Relaxed structures: TaV2Ni6Zn3

In TaV2Ni6Zn3, every Zn atom was replaced by Mg, Cd or Hg. Each began in the structure of TaV2Ni6Zn3, and the atoms and the lattice relaxed within its symmetry.

TaV2Ni6Zn3 (Cmmm), relaxed in BEEF-vdW (VASP):
{"group": "Cmmm", "cell": {"a": 3.747, "b": 11.297, "c": 7.14}, "sites": [["Ni", "4l", 0, 0.5, 0.2542], ["Ni", "8n", 0, 0.1683, 0.2551], ["Ta", "2a", 0, 0, 0], ["V", "4i", 0, 0.3238, 0], ["Zn", "2d", 0, 0, 0.5], ["Zn", "4j", 0, 0.3343, 0.5]]}

TaV2Ni6Zn3 (Cmmm), relaxed in r2SCAN+rVV10 (our DFT code):
{"group": "Cmmm", "cell": {"a": 3.681, "b": 11.093, "c": 6.977}, "sites": [["Ni", "4l", 0, 0.5, 0.2576], ["Ni", "8n", 0, 0.1683, 0.2588], ["Ta", "2a", 0, 0, 0], ["V", "4i", 0, 0.3236, 0], ["Zn", "2d", 0, 0, 0.5], ["Zn", "4j", 0, 0.3343, 0.5]]}

TaV2Ni6Zn3 (Cmmm), relaxed in HISS+SOC (our DFT code):
{"group": "Cmmm", "cell": {"a": 3.69, "b": 11.074, "c": 7.006}, "sites": [["Ni", "4l", 0, 0.5, 0.255], ["Ni", "8n", 0, 0.1677, 0.2587], ["Ta", "2a", 0, 0, 0], ["V", "4i", 0, 0.3232, 0], ["Zn", "2d", 0, 0, 0.5], ["Zn", "4j", 0, 0.3345, 0.5]]}

TaV2Ni6Mg3 (Cmmm), relaxed in PBEsol (our DFT code):
{"group": "Cmmm", "cell": {"a": 3.823, "b": 11.46, "c": 7.07}, "sites": [["Mg", "2d", 0, 0, 0.5], ["Mg", "4j", 0, 0.334, 0.5], ["Ni", "4l", 0, 0.5, 0.2372], ["Ni", "8n", 0, 0.1684, 0.2398], ["Ta", "2a", 0, 0, 0], ["V", "4i", 0, 0.3236, 0]]}

TaV2Ni6Mg3 (Cmmm), relaxed in BEEF-vdW (VASP):
{"group": "Cmmm", "cell": {"a": 3.905, "b": 11.701, "c": 7.128}, "sites": [["Mg", "2d", 0, 0, 0.5], ["Mg", "4j", 0, 0.334, 0.5], ["Ni", "4l", 0, 0.5, 0.2374], ["Ni", "8n", 0, 0.1681, 0.2409], ["Ta", "2a", 0, 0, 0], ["V", "4i", 0, 0.3234, 0]]}

TaV2Ni6Mg3 (Cmmm), relaxed in r2SCAN+rVV10 (our DFT code):
{"group": "Cmmm", "cell": {"a": 3.826, "b": 11.448, "c": 7.068}, "sites": [["Mg", "2d", 0, 0, 0.5], ["Mg", "4j", 0, 0.334, 0.5], ["Ni", "4l", 0, 0.5, 0.2381], ["Ni", "8n", 0, 0.1681, 0.2421], ["Ta", "2a", 0, 0, 0], ["V", "4i", 0, 0.3229, 0]]}

TaV2Ni6Mg3 (Cmmm), relaxed in HISS+SOC (our DFT code):
{"group": "Cmmm", "cell": {"a": 3.861, "b": 11.362, "c": 7.048}, "sites": [["Mg", "2d", 0, 0, 0.5], ["Mg", "4j", 0, 0.3346, 0.5], ["Ni", "4l", 0, 0.5, 0.2358], ["Ni", "8n", 0, 0.1668, 0.2465], ["Ta", "2a", 0, 0, 0], ["V", "4i", 0, 0.3216, 0]]}

TaV2Ni6Cd3 (Cmmm), relaxed in PBEsol (our DFT code):
{"group": "Cmmm", "cell": {"a": 3.825, "b": 11.551, "c": 7.265}, "sites": [["Cd", "2d", 0, 0, 0.5], ["Cd", "4j", 0, 0.3339, 0.5], ["Ni", "4l", 0, 0.5, 0.2307], ["Ni", "8n", 0, 0.1684, 0.2322], ["Ta", "2a", 0, 0, 0], ["V", "4i", 0, 0.3236, 0]]}

TaV2Ni6Cd3 (Cmmm), relaxed in BEEF-vdW (VASP):
{"group": "Cmmm", "cell": {"a": 3.927, "b": 11.85, "c": 7.39}, "sites": [["Cd", "2d", 0, 0, 0.5], ["Cd", "4j", 0, 0.3339, 0.5], ["Ni", "4l", 0, 0.5, 0.2258], ["Ni", "8n", 0, 0.1681, 0.2283], ["Ta", "2a", 0, 0, 0], ["V", "4i", 0, 0.3237, 0]]}

TaV2Ni6Cd3 (Cmmm), relaxed in r2SCAN+rVV10 (our DFT code):
{"group": "Cmmm", "cell": {"a": 3.834, "b": 11.568, "c": 7.268}, "sites": [["Cd", "2d", 0, 0, 0.5], ["Cd", "4j", 0, 0.334, 0.5], ["Ni", "4l", 0, 0.5, 0.2301], ["Ni", "8n", 0, 0.1681, 0.2329], ["Ta", "2a", 0, 0, 0], ["V", "4i", 0, 0.3229, 0]]}

TaV2Ni6Cd3 (Cmmm), relaxed in HISS+SOC (our DFT code):
{"group": "Cmmm", "cell": {"a": 3.929, "b": 11.66, "c": 7.122}, "sites": [["Cd", "2d", 0, 0, 0.5], ["Cd", "4j", 0, 0.3346, 0.5], ["Ni", "4l", 0, 0.5, 0.2223], ["Ni", "8n", 0, 0.166, 0.2327], ["Ta", "2a", 0, 0, 0], ["V", "4i", 0, 0.3224, 0]]}

TaV2Ni6Hg3 (Cmmm), relaxed in PBEsol (our DFT code):
{"group": "Cmmm", "cell": {"a": 4.297, "b": 12.879, "c": 5.981}, "sites": [["Hg", "2d", 0, 0, 0.5], ["Hg", "4j", 0, 0.3349, 0.5], ["Ni", "4l", 0, 0.5, 0.211], ["Ni", "8n", 0, 0.1729, 0.2062], ["Ta", "2a", 0, 0, 0], ["V", "4i", 0, 0.3331, 0]]}

TaV2Ni6Hg3 (Cmmm), relaxed in BEEF-vdW (VASP):
{"group": "Cmmm", "cell": {"a": 4.363, "b": 13.085, "c": 6.224}, "sites": [["Hg", "2d", 0, 0, 0.5], ["Hg", "4j", 0, 0.3345, 0.5], ["Ni", "4l", 0, 0.5, 0.2069], ["Ni", "8n", 0, 0.1726, 0.2017], ["Ta", "2a", 0, 0, 0], ["V", "4i", 0, 0.3333, 0]]}

TaV2Ni6Hg3 (Cmmm), relaxed in r2SCAN+rVV10 (our DFT code):
{"group": "Cmmm", "cell": {"a": 4.292, "b": 12.86, "c": 6.021}, "sites": [["Hg", "2d", 0, 0, 0.5], ["Hg", "4j", 0, 0.3348, 0.5], ["Ni", "4l", 0, 0.5, 0.2108], ["Ni", "8n", 0, 0.1729, 0.206], ["Ta", "2a", 0, 0, 0], ["V", "4i", 0, 0.3329, 0]]}

TaV2Ni6Hg3 (Cmmm), relaxed in HSE06 (our DFT code):
{"group": "Cmmm", "cell": {"a": 4.283, "b": 12.841, "c": 6.104}, "sites": [["Hg", "2d", 0, 0, 0.5], ["Hg", "4j", 0, 0.3349, 0.5], ["Ni", "4l", 0, 0.5, 0.2086], ["Ni", "8n", 0, 0.1729, 0.204], ["Ta", "2a", 0, 0, 0], ["V", "4i", 0, 0.3322, 0]]}

TaV2Ni6Hg3 (Cmmm), relaxed in HISS+SOC (our DFT code):
{"group": "Cmmm", "cell": {"a": 4.259, "b": 12.737, "c": 6.082}, "sites": [["Hg", "2d", 0, 0, 0.5], ["Hg", "4j", 0, 0.3349, 0.5], ["Ni", "4l", 0, 0.5, 0.21], ["Ni", "8n", 0, 0.1723, 0.2065], ["Ta", "2a", 0, 0, 0], ["V", "4i", 0, 0.3318, 0]]}

TaV2Ni6Hg3 (Cmmm), held on the lattice of TaV2Ni6Zn3, relaxed in r2SCAN (our DFT code):
{"group": "Cmmm", "cell": {"a": 3.694, "b": 11.133, "c": 7.001}, "sites": [["Hg", "2d", 0, 0, 0.5], ["Hg", "4j", 0, 0.3339, 0.5], ["Ni", "4l", 0, 0.5, 0.2331], ["Ni", "8n", 0, 0.1685, 0.2347], ["Ta", "2a", 0, 0, 0], ["V", "4i", 0, 0.3238, 0]]}

TaV2Ni6Hg3 (Cmmm), held on the lattice of TaV2Ni6Zn3, relaxed in PBEsol (our DFT code):
{"group": "Cmmm", "cell": {"a": 3.675, "b": 11.085, "c": 6.992}, "sites": [["Hg", "2d", 0, 0, 0.5], ["Hg", "4j", 0, 0.3339, 0.5], ["Ni", "4l", 0, 0.5, 0.2339], ["Ni", "8n", 0, 0.1688, 0.2346], ["Ta", "2a", 0, 0, 0], ["V", "4i", 0, 0.3244, 0]]}

TaV2Ni6Hg3 (Cmmm), held on the lattice of TaV2Ni6Zn3, relaxed in BEEF-vdW (VASP):
{"group": "Cmmm", "cell": {"a": 3.747, "b": 11.297, "c": 7.139}, "sites": [["Hg", "2d", 0, 0, 0.5], ["Hg", "4j", 0, 0.3338, 0.5], ["Ni", "4l", 0, 0.5, 0.2311], ["Ni", "8n", 0, 0.1686, 0.2322], ["Ta", "2a", 0, 0, 0], ["V", "4i", 0, 0.3245, 0]]}

TaV2Ni6Hg3 (Cmmm), held on the lattice of TaV2Ni6Zn3, relaxed in r2SCAN+rVV10 (our DFT code):
{"group": "Cmmm", "cell": {"a": 3.681, "b": 11.093, "c": 6.977}, "sites": [["Hg", "2d", 0, 0, 0.5], ["Hg", "4j", 0, 0.3339, 0.5], ["Ni", "4l", 0, 0.5, 0.2336], ["Ni", "8n", 0, 0.1686, 0.2351], ["Ta", "2a", 0, 0, 0], ["V", "4i", 0, 0.324, 0]]}

TaV2Ni6Hg3 (Cmmm), held on the lattice of TaV2Ni6Zn3, relaxed in HISS+SOC (our DFT code):
{"group": "Cmmm", "cell": {"a": 3.691, "b": 11.075, "c": 7.003}, "sites": [["Hg", "2d", 0, 0, 0.5], ["Hg", "4j", 0, 0.3341, 0.5], ["Ni", "4l", 0, 0.5, 0.2325], ["Ni", "8n", 0, 0.1676, 0.2368], ["Ta", "2a", 0, 0, 0], ["V", "4i", 0, 0.3219, 0]]}
